Relaxed structures: BaYCuSe3

In BaYCuSe3, every Ba atom was replaced by Ca or Sr. Each began in the structure of BaYCuSe3, and the atoms and the lattice relaxed within its symmetry.

BaYCuSe3 (Cmcm), relaxed in HSE06:
{"group": "Cmcm", "cell": {"a": 4.176, "b": 14.025, "c": 10.643}, "sites": [["Ba", "4c", 0, 0.2522, 0.75], ["Cu", "4c", 0, 0.4692, 0.25], ["Se", "4c", 0, 0.07, 0.25], ["Se", "8f", 0, 0.3666, 0.0616], ["Y", "4a", 0, 0, 0]]}

BaYCuSe3 (Cmcm), relaxed in PBEsol:
{"group": "Cmcm", "cell": {"a": 4.107, "b": 13.787, "c": 10.502}, "sites": [["Ba", "4c", 0, 0.2532, 0.75], ["Cu", "4c", 0, 0.4682, 0.25], ["Se", "4c", 0, 0.0692, 0.25], ["Se", "8f", 0, 0.3642, 0.0621], ["Y", "4a", 0, 0, 0]]}

CaYCuSe3 (Cmcm), relaxed in PBEsol:
{"group": "Cmcm", "cell": {"a": 3.945, "b": 12.979, "c": 10.465}, "sites": [["Ca", "4c", 0, 0.2433, 0.75], ["Cu", "4c", 0, 0.4746, 0.25], ["Se", "4c", 0, 0.0874, 0.25], ["Se", "8f", 0, 0.3554, 0.072], ["Y", "4a", 0, 0, 0]]}

CaYCuSe3 (Cmcm), relaxed in r2SCAN:
{"group": "Cmcm", "cell": {"a": 3.993, "b": 13.166, "c": 10.629}, "sites": [["Ca", "4c", 0, 0.2432, 0.75], ["Cu", "4c", 0, 0.4755, 0.25], ["Se", "4c", 0, 0.0874, 0.25], ["Se", "8f", 0, 0.3579, 0.0735], ["Y", "4a", 0, 0, 0]]}

SrYCuSe3 (Cmcm), relaxed in HSE06:
{"group": "Cmcm", "cell": {"a": 4.094, "b": 13.568, "c": 10.615}, "sites": [["Cu", "4c", 0, 0.4729, 0.25], ["Se", "4c", 0, 0.0793, 0.25], ["Se", "8f", 0, 0.3621, 0.0666], ["Sr", "4c", 0, 0.2478, 0.75], ["Y", "4a", 0, 0, 0]]}

SrYCuSe3 (Cmcm), relaxed in PBEsol:
{"group": "Cmcm", "cell": {"a": 4.032, "b": 13.345, "c": 10.472}, "sites": [["Cu", "4c", 0, 0.4715, 0.25], ["Se", "4c", 0, 0.0782, 0.25], ["Se", "8f", 0, 0.3595, 0.0667], ["Sr", "4c", 0, 0.2487, 0.75], ["Y", "4a", 0, 0, 0]]}

SrYCuSe3 (Cmcm), held on the lattice of BaYCuSe3, relaxed in HSE06:
{"group": "Cmcm", "cell": {"a": 4.176, "b": 14.025, "c": 10.644}, "sites": [["Cu", "4c", 0, 0.4767, 0.25], ["Se", "4c", 0, 0.0804, 0.25], ["Se", "8f", 0, 0.3668, 0.0684], ["Sr", "4c", 0, 0.2471, 0.75], ["Y", "4a", 0, 0, 0]]}

SrYCuSe3 (Cmcm), held on the lattice of BaYCuSe3, relaxed in PBEsol:
{"group": "Cmcm", "cell": {"a": 4.107, "b": 13.787, "c": 10.502}, "sites": [["Cu", "4c", 0, 0.4754, 0.25], ["Se", "4c", 0, 0.0793, 0.25], ["Se", "8f", 0, 0.3644, 0.0689], ["Sr", "4c", 0, 0.2477, 0.75], ["Y", "4a", 0, 0, 0]]}

SrYCuSe3 (Cmcm), held on the lattice of BaYCuSe3, relaxed in r2SCAN:
{"group": "Cmcm", "cell": {"a": 4.168, "b": 14.025, "c": 10.651}, "sites": [["Cu", "4c", 0, 0.4753, 0.25], ["Se", "4c", 0, 0.0788, 0.25], ["Se", "8f", 0, 0.3664, 0.0696], ["Sr", "4c", 0, 0.248, 0.75], ["Y", "4a", 0, 0, 0]]}
